Lu4InNbO10 (Cc)

This crystal was modelled from Lu4AlNbO10 (Cc; itself made from Lu2SiO5 by substitution) by replacing Al by In.

Structure relaxed by PBE in a DFT program. Also run on that structure: the hybrid HSE06 and r2SCAN. Relaxed separately: the machine-learned potential SevenNet-0+D3(BJ).

Computing times, on virtual CPUs of a shared Intel Xeon (Granite Rapids) server
Method | k-points | One run
PBE | 3×3×3 | 3.1 min on 4 CPUs
r2SCAN | 3×3×3 | 4.2 min on 2 CPUs
HSE06 | 2×2×2 | 11 min on 6 CPUs
SevenNet-0+D3(BJ) | n/a | under 1 s on 1 CPU
One run is the wall time to compute the 32-atom cell from scratch, at fixed geometry with those k-points, plus any analysis of its bands, orbitals and charges, which differs between methods.

The crystal is monoclinic, Cc (No. 9), with a = 15.066 Å, b = 7.115 Å, c = 10.960 Å, β = 121.1°. Its sites are O 4a (0.4935, 0.134, 0.1356), 4a (0.0043, 0.593, 0.3973), 4a (0.1975, 0.072, 0.9403), 4a (0.2989, 0.385, 0.0458), 4a (0.2986, 0.195, 0.2913), 4a (0.1893, 0.678, 0.1939), 4a (0.0845, 0.085, 0.1617), 4a (0.4432, 0.562, 0.3813), 4a (0.1424, 0.340, 0.3908), 4a (0.3513, 0.187, 0.5732); In 4a (0.3147, 0.602, 0.1780); Nb 4a (0.1957, 0.140, 0.3378); Lu 4a (0.3591, 0.115, 0.1458), 4a (0.1385, 0.646, 0.3484), 4a (0.4465, 0.297, 0.4851), 4a (0.0420, 0.305, 0.4937). Nb has 5 O at 1.83 to 2.45 Å; In has 4 O at 2.04 to 2.13 Å.

Band gap (eV): PBE gives 2.94, HSE06 gives 4.49, r2SCAN gives 3.34
Formation energy (eV/atom): PBE gives −2.940, SevenNet-0+D3(BJ) gives −3.096
Volume per atom (Å³): PBE gives 15.72, SevenNet-0+D3(BJ) gives 15.15
Harmonic-mean electron mass (m_e): PBE gives 0.505, r2SCAN gives 0.511

In PBE the valence edge is mainly O p.

At 0 K, SevenNet-0+D3(BJ) finds almost no stiffness against one strain.